Relaxed structures: TaMo3S7Se

In TaMo3S7Se, every Ta atom was replaced by V or Nb. Each began in the structure of TaMo3S7Se, and the atoms and the lattice relaxed within its symmetry.

TaMo3S7Se (P3m1), relaxed in rVV10:
{"group": "P3m1", "cell": {"a": 3.271, "c": 24.932}, "sites": [["Mo", "1a", 0, 0, 0.6282], ["Mo", "1c", "2/3", "1/3", 0.3709], ["Mo", "1c", "2/3", "1/3", 0.8751], ["S", "1a", 0, 0, 0.3091], ["S", "1a", 0, 0, 0.8126], ["S", "1a", 0, 0, 0.9376], ["S", "1c", "2/3", "1/3", 0.0589], ["S", "1c", "2/3", "1/3", 0.1877], ["S", "1c", "2/3", "1/3", 0.5656], ["S", "1c", "2/3", "1/3", 0.6907], ["Se", "1a", 0, 0, 0.4402], ["Ta", "1a", 0, 0, 0.1234]]}

TaMo3S7Se (P3m1), relaxed in HSE06+D3(BJ):
{"group": "P3m1", "cell": {"a": 3.169, "c": 23.875}, "sites": [["Mo", "1a", 0, 0, 0.6277], ["Mo", "1c", "2/3", "1/3", 0.3713], ["Mo", "1c", "2/3", "1/3", 0.8748], ["S", "1a", 0, 0, 0.3077], ["S", "1a", 0, 0, 0.8107], ["S", "1a", 0, 0, 0.939], ["S", "1c", "2/3", "1/3", 0.0573], ["S", "1c", "2/3", "1/3", 0.1903], ["S", "1c", "2/3", "1/3", 0.5635], ["S", "1c", "2/3", "1/3", 0.6918], ["Se", "1a", 0, 0, 0.442], ["Ta", "1a", 0, 0, 0.1239]]}

VMo3S7Se (P3m1), spin-polarized, relaxed in r2SCAN+D3(BJ):
{"group": "P3m1", "cell": {"a": 3.185, "c": 24.687}, "sites": [["Mo", "1a", 0, 0, 0.6279], ["Mo", "1c", "2/3", "1/3", 0.3688], ["Mo", "1c", "2/3", "1/3", 0.8772], ["S", "1a", 0, 0, 0.3067], ["S", "1a", 0, 0, 0.8145], ["S", "1a", 0, 0, 0.9399], ["S", "1c", "2/3", "1/3", 0.064], ["S", "1c", "2/3", "1/3", 0.1834], ["S", "1c", "2/3", "1/3", 0.5652], ["S", "1c", "2/3", "1/3", 0.6906], ["Se", "1a", 0, 0, 0.438], ["V", "1a", 0, 0, 0.1238]]}

VMo3S7Se (P3m1), spin-polarized, relaxed in rVV10:
{"group": "P3m1", "cell": {"a": 3.232, "c": 24.808}, "sites": [["Mo", "1a", 0, 0, 0.6282], ["Mo", "1c", "2/3", "1/3", 0.368], ["Mo", "1c", "2/3", "1/3", 0.8777], ["S", "1a", 0, 0, 0.3054], ["S", "1a", 0, 0, 0.8144], ["S", "1a", 0, 0, 0.941], ["S", "1c", "2/3", "1/3", 0.0635], ["S", "1c", "2/3", "1/3", 0.1835], ["S", "1c", "2/3", "1/3", 0.5648], ["S", "1c", "2/3", "1/3", 0.6915], ["Se", "1a", 0, 0, 0.4383], ["V", "1a", 0, 0, 0.1236]]}

VMo3S7Se (P3m1), spin-polarized, relaxed in HSE06+D3(BJ):
{"group": "P3m1", "cell": {"a": 3.126, "c": 23.835}, "sites": [["Mo", "1a", 0, 0, 0.6275], ["Mo", "1c", "2/3", "1/3", 0.3696], ["Mo", "1c", "2/3", "1/3", 0.8768], ["S", "1a", 0, 0, 0.3052], ["S", "1a", 0, 0, 0.812], ["S", "1a", 0, 0, 0.9417], ["S", "1c", "2/3", "1/3", 0.0621], ["S", "1c", "2/3", "1/3", 0.1853], ["S", "1c", "2/3", "1/3", 0.5627], ["S", "1c", "2/3", "1/3", 0.6924], ["Se", "1a", 0, 0, 0.4411], ["V", "1a", 0, 0, 0.1237]]}

NbMo3S7Se (P3m1), relaxed in r2SCAN+D3(BJ):
{"group": "P3m1", "cell": {"a": 3.226, "c": 24.714}, "sites": [["Mo", "1a", 0, 0, 0.6279], ["Mo", "1c", "2/3", "1/3", 0.3706], ["Mo", "1c", "2/3", "1/3", 0.8756], ["Nb", "1a", 0, 0, 0.1236], ["S", "1a", 0, 0, 0.3091], ["S", "1a", 0, 0, 0.8135], ["S", "1a", 0, 0, 0.9377], ["S", "1c", "2/3", "1/3", 0.0593], ["S", "1c", "2/3", "1/3", 0.1878], ["S", "1c", "2/3", "1/3", 0.5658], ["S", "1c", "2/3", "1/3", 0.6901], ["Se", "1a", 0, 0, 0.4391]]}

NbMo3S7Se (P3m1), relaxed in rVV10:
{"group": "P3m1", "cell": {"a": 3.272, "c": 24.893}, "sites": [["Mo", "1a", 0, 0, 0.6282], ["Mo", "1c", "2/3", "1/3", 0.3705], ["Mo", "1c", "2/3", "1/3", 0.8754], ["Nb", "1a", 0, 0, 0.1234], ["S", "1a", 0, 0, 0.3086], ["S", "1a", 0, 0, 0.8128], ["S", "1a", 0, 0, 0.938], ["S", "1c", "2/3", "1/3", 0.0587], ["S", "1c", "2/3", "1/3", 0.188], ["S", "1c", "2/3", "1/3", 0.5656], ["S", "1c", "2/3", "1/3", 0.6908], ["Se", "1a", 0, 0, 0.44]]}

NbMo3S7Se (P3m1), relaxed in HSE06+D3(BJ):
{"group": "P3m1", "cell": {"a": 3.166, "c": 23.846}, "sites": [["Mo", "1a", 0, 0, 0.6276], ["Mo", "1c", "2/3", "1/3", 0.371], ["Mo", "1c", "2/3", "1/3", 0.8754], ["Nb", "1a", 0, 0, 0.1237], ["S", "1a", 0, 0, 0.3073], ["S", "1a", 0, 0, 0.8111], ["S", "1a", 0, 0, 0.9396], ["S", "1c", "2/3", "1/3", 0.057], ["S", "1c", "2/3", "1/3", 0.1903], ["S", "1c", "2/3", "1/3", 0.5633], ["S", "1c", "2/3", "1/3", 0.6918], ["Se", "1a", 0, 0, 0.4418]]}

VMo3S7Se (P3m1), held on the lattice of TaMo3S7Se, spin-polarized, relaxed in r2SCAN+D3(BJ):
{"group": "P3m1", "cell": {"a": 3.224, "c": 24.77}, "sites": [["Mo", "1a", 0, 0, 0.6278], ["Mo", "1c", "2/3", "1/3", 0.3688], ["Mo", "1c", "2/3", "1/3", 0.8773], ["S", "1a", 0, 0, 0.3073], ["S", "1a", 0, 0, 0.8152], ["S", "1a", 0, 0, 0.9393], ["S", "1c", "2/3", "1/3", 0.0646], ["S", "1c", "2/3", "1/3", 0.1829], ["S", "1c", "2/3", "1/3", 0.5658], ["S", "1c", "2/3", "1/3", 0.6899], ["Se", "1a", 0, 0, 0.4372], ["V", "1a", 0, 0, 0.1238]]}

VMo3S7Se (P3m1), held on the lattice of TaMo3S7Se, spin-polarized, relaxed in rVV10:
{"group": "P3m1", "cell": {"a": 3.271, "c": 24.932}, "sites": [["Mo", "1a", 0, 0, 0.628], ["Mo", "1c", "2/3", "1/3", 0.3681], ["Mo", "1c", "2/3", "1/3", 0.8777], ["S", "1a", 0, 0, 0.3062], ["S", "1a", 0, 0, 0.8152], ["S", "1a", 0, 0, 0.9403], ["S", "1c", "2/3", "1/3", 0.0642], ["S", "1c", "2/3", "1/3", 0.183], ["S", "1c", "2/3", "1/3", 0.5654], ["S", "1c", "2/3", "1/3", 0.6906], ["Se", "1a", 0, 0, 0.4375], ["V", "1a", 0, 0, 0.1237]]}

VMo3S7Se (P3m1), held on the lattice of TaMo3S7Se, spin-polarized, relaxed in HSE06+D3(BJ):
{"group": "P3m1", "cell": {"a": 3.169, "c": 23.873}, "sites": [["Mo", "1a", 0, 0, 0.6272], ["Mo", "1c", "2/3", "1/3", 0.3698], ["Mo", "1c", "2/3", "1/3", 0.877], ["S", "1a", 0, 0, 0.3061], ["S", "1a", 0, 0, 0.8128], ["S", "1a", 0, 0, 0.9412], ["S", "1c", "2/3", "1/3", 0.0625], ["S", "1c", "2/3", "1/3", 0.1847], ["S", "1c", "2/3", "1/3", 0.563], ["S", "1c", "2/3", "1/3", 0.6914], ["Se", "1a", 0, 0, 0.4406], ["V", "1a", 0, 0, 0.1236]]}
